Crystal record: Au4Pb4Bi3Sb (P-43m)

Au4Pb4Bi3Sb was modelled from AuSnSb (F-43m) by replacing Sn by Pb, then replacing 75% of the Sb by Bi in an ordered pattern.

Structure relaxed by r2SCAN in our DFT code. Relaxed separately: the hybrid HSE06 (our DFT code), PBEsol (our DFT code) and the machine-learned potential PET-OMAD-S.

Computing times, on virtual CPUs of a shared AMD EPYC server
Method | k-points | One run
r2SCAN (our DFT code) | 5×5×5 | 74 s on 1 CPU
PBEsol (our DFT code) | 5×5×5 | 45 s on 1 CPU
SCAN (VASP) | 5×5×5 | not given
HSE06 (our DFT code) | 5×5×5 | 70 s on 8 CPUs
PET-OMAD-S | n/a | under 1 s on 1 CPU
One run is the wall time to compute the 12-atom cell from scratch, at fixed geometry with those k-points, plus any analysis of its bands, orbitals and charges, which differs between methods.

HSE06 tends to make a metal's bands too wide and its moments too large, so a GGA is often nearer to measurement. The density of states is a broadened average over interpolated bands, and can be 20% or more from the value at the Fermi level itself.

The crystal is cubic (P-43m). Its primitive cell in extended XYZ format, in Å:
12
Lattice="-6.9806 0 0 0 0 6.9806 0 6.9806 0" pbc="T T T"
Pb -1.745 5.235 5.235
Pb -1.745 1.745 1.745
Pb -5.235 1.745 5.235
Pb -5.235 5.235 1.745
Bi -5.235 1.745 1.745
Bi -5.235 5.235 5.235
Bi -1.745 5.235 1.745
Sb -1.745 1.745 5.235
Au -0.05 0.05 6.93
Au -0.05 3.44 3.541
Au -3.44 3.44 6.93
Au -3.44 0.05 3.541

At 0 K, r2SCAN finds no imaginary vibration at the zone centre.

Method | Formation energy (eV/atom) | Volume per atom (Å³) | Bulk modulus (GPa) | Density of states within 0.4 eV of E_F (states/eV per atom)
r2SCAN | −0.050 | 28.35 | n/a | 0.33
HSE06 | −0.054 | 28.20 | 64 | 0.28
PBEsol | −0.060 | 27.51 | 69 | 0.36
PET-OMAD-S | −0.045 | 27.68 | 65 | n/a

It has no band gap in r2SCAN, and the states at the Fermi level are mainly Bi p and Pb p. It has none in HSE06 either. With 6×6×6 k-points in place of 5×5×5, r2SCAN gives a density of states within 0.4 eV of E_F of 0.40 states/eV per atom.